Relaxed structures: Mo2S2SeTe

One point defect at a time was put into Mo2S2SeTe: S-on-Se antisite; Se-on-Mo antisite (next to 3 S and 3 Te); Mo-on-Te antisite. The perfect cell has 24 atoms. Its lattice was held, and the atoms relaxed.

Mo2S2SeTe (P3m1), relaxed in rVV10:
{"group": "P3m1", "cell": {"a": 3.343, "c": 13.077}, "sites": [["Mo", "1b", "1/3", "2/3", 0.7277], ["Mo", "1c", "2/3", "1/3", 0.2655], ["S", "1b", "1/3", "2/3", 0.382], ["S", "1c", "2/3", "1/3", 0.6128], ["Se", "1b", "1/3", "2/3", 0.1353], ["Te", "1c", "2/3", "1/3", 0.8768]]}

A neutral S-on-Se antisite in Mo2S2SeTe (P3m1), 24-atom cell, relaxed in rVV10:
{"group": "P3m1", "cell": {"a": 6.686, "c": 13.077}, "sites": [["Mo", "1a", 0, 0, 0.272], ["Mo", "1c", "2/3", "1/3", 0.736], ["Mo", "3d", 0.0002, 0.5001, 0.2718], ["Mo", "3d", 0.1648, 0.3295, 0.7362], ["S", "1a", 0, 0, 0.6171], ["S", "1a", 0, 0, 0.8538], ["S", "1c", "2/3", "1/3", 0.3868], ["S", "3d", 0.0005, 0.5002, 0.62], ["S", "3d", 0.1668, 0.3335, 0.3868], ["Se", "3d", 0, 0.5, 0.8663], ["Te", "1c", "2/3", "1/3", 0.1229], ["Te", "3d", 0.1664, 0.3328, 0.1226]]}

A neutral Se-on-Mo antisite (next to 3 S and 3 Te) in Mo2S2SeTe (P3m1), 24-atom cell, relaxed in rVV10:
{"group": "P3m1", "cell": {"a": 6.686, "c": 13.077}, "sites": [["Mo", "1c", "2/3", "1/3", 0.7333], ["Mo", "3d", 0.0006, 0.5003, 0.2677], ["Mo", "3d", 0.1669, 0.3337, 0.733], ["S", "1a", 0, 0, 0.6167], ["S", "1c", "2/3", "1/3", 0.3792], ["S", "3d", 0.1834, 0.3668, 0.3941], ["S", "3d", 0.5004, 0.0008, 0.6171], ["Se", "1a", 0, 0, 0.3244], ["Se", "1a", 0, 0, 0.8627], ["Se", "3d", 0.5, 0.0001, 0.8634], ["Te", "1c", "2/3", "1/3", 0.1205], ["Te", "3d", 0.1685, 0.337, 0.1124]]}

A neutral Mo-on-Te antisite in Mo2S2SeTe (P3m1), 24-atom cell, spin-polarized, relaxed in rVV10:
{"group": "P3m1", "cell": {"a": 6.686, "c": 13.077}, "sites": [["Mo", "1b", "1/3", "2/3", 0.1255], ["Mo", "1b", "1/3", "2/3", 0.7343], ["Mo", "1c", "2/3", "1/3", 0.2709], ["Mo", "3d", 0.1743, 0.3486, 0.2721], ["Mo", "3d", 0.3335, 0.1668, 0.736], ["S", "1b", "1/3", "2/3", 0.3927], ["S", "1c", "2/3", "1/3", 0.6193], ["S", "3d", 0.1661, 0.3321, 0.619], ["S", "3d", 0.3347, 0.1673, 0.3843], ["Se", "1c", "2/3", "1/3", 0.866], ["Se", "3d", 0.1681, 0.3363, 0.8659], ["Te", "3d", 0.3353, 0.1677, 0.1197]]}
